Relaxed structures: V3MoO8

In V3MoO8, a fraction x of the V atoms was replaced by Sn. Every composition used one cell of 12 atoms with 3 of these sites, and the atoms and the lattice relaxed.

V3MoO8 (Immm), spin-polarized, relaxed in LDA (SIESTA) (doubtful):
{"group": "Immm", "cell": {"a": 5.47, "b": 6.49, "c": 6.55}, "sites": [["Mo", "2a", 0, 0, 0], ["O", "4g", 0, 0.2988, 0], ["O", "4h", 0, 0.2049, 0.5], ["O", "8m", 0.2435, 0.5, 0.2898], ["V", "2b", 0, 0.5, 0.5], ["V", "4f", 0.2447, 0, 0.5]]}

V2SnMoO8 (Immm), spin-polarized, relaxed in LDA (SIESTA):
{"group": "Immm", "cell": {"a": 6.076, "b": 6.454, "c": 6.474}, "sites": [["Mo", "2a", 0, 0, 0], ["O", "4g", 0, 0.3049, 0], ["O", "4h", 0, 0.1815, 0.5], ["O", "8m", 0.2362, 0, 0.2051], ["Sn", "2b", 0, 0.5, 0.5], ["V", "4f", 0.2484, 0.5, 0]]}

VSn2MoO8 (Imm2), spin-polarized, relaxed in LDA (SIESTA):
{"group": "Imm2", "cell": {"a": 6.527, "b": 6.565, "c": 6.313}, "sites": [["Mo", "2a", 0, 0, 0.9958], ["O", "4c", 0.1889, 0.5, 0.9848], ["O", "4c", 0.198, 0.5, 0.5158], ["O", "4d", 0, 0.1909, 0.2381], ["O", "4d", 0, 0.2004, 0.7639], ["Sn", "2a", 0, 0, 0.5006], ["Sn", "2b", 0, 0.5, 0.2484], ["V", "2b", 0, 0.5, 0.75]]}

Sn3MoO8 (Immm), relaxed in LDA (SIESTA):
{"group": "Immm", "cell": {"a": 6.502, "b": 6.664, "c": 6.67}, "sites": [["Mo", "2a", 0, 0, 0], ["O", "4i", 0, 0, 0.2956], ["O", "4j", 0, 0.5, 0.1937], ["O", "8n", 0.2378, 0.1879, 0], ["Sn", "2b", 0, 0.5, 0.5], ["Sn", "4f", 0.2478, 0.5, 0]]}
